Computed properties of Be2ZnCdSe3Te (Pmm2)

This crystal was built from Mg2Cd2Se3Te (Pmm2; itself made from CdSe by substitution) by replacing Mg by Be, then replacing 50% of the Cd by Zn in an ordered pattern.

Structure relaxed by PBE in the program VASP. Also run on that structure: the hybrid PBE0@PBE (GPAW). Relaxed separately: the machine-learned potential SevenNet-l3i5.

Computing times, on virtual CPUs of a shared server
Method | k-points | One run
PBE (VASP) | 6×3×4 | not given
r2SCAN+D3(BJ) (GPAW) | 6×3×4 | 4 min on 2 CPUs
PBE0@PBE (GPAW) | 3×2×2 | 46 s on 2 CPUs
SevenNet-l3i5 | n/a | under 1 s on 1 CPU
One run is the wall time to compute the 8-atom cell from scratch, at fixed geometry with those k-points, plus any analysis of its bands, orbitals and charges, which differs between methods.

Spin-orbit coupling is left out of the properties listed below, though the crystal holds Te.

Property | PBE | PBE0@PBE | SevenNet-l3i5
Band gap (eV) | 0.96 | 2.48 | n/a
Formation energy (eV/atom) | −0.573 | n/a | −0.613
Volume per atom (Å³) | 22.98 | n/a | 23.21
Bulk modulus (GPa) | 57 | n/a | 54
Harmonic-mean electron mass (m_e) | 0.151 | n/a | n/a
Shear modulus (GPa) | 29 | n/a | 24

In PBE the gap is nearly direct; the valence edge is mainly Te p.

At 0 K, PBE finds no imaginary vibration at the zone centre. Its PBE energy of mixing from Be2Cd2Se3Te and Be2Zn2Se3Te in the Pmm2 structure is +9 meV/atom.

data_Be2ZnCdSe3Te
_symmetry_space_group_name_H-M 'Pmm2'
_symmetry_Int_Tables_number 25
_cell_length_a 3.953
_cell_length_b 8.069
_cell_length_c 5.764
_cell_angle_alpha 90
_cell_angle_beta 90
_cell_angle_gamma 90
loop_
_atom_site_label
_atom_site_fract_x
_atom_site_fract_y
_atom_site_fract_z
Be1 0.5 0.2274 0.4924
Se1 0.5 0 0.7282
Se2 0 0.2265 0.2843
Zn1 0 0 0.9917
Cd1 0 0.5 0.0333
Te1 0.5 0.5 0.6934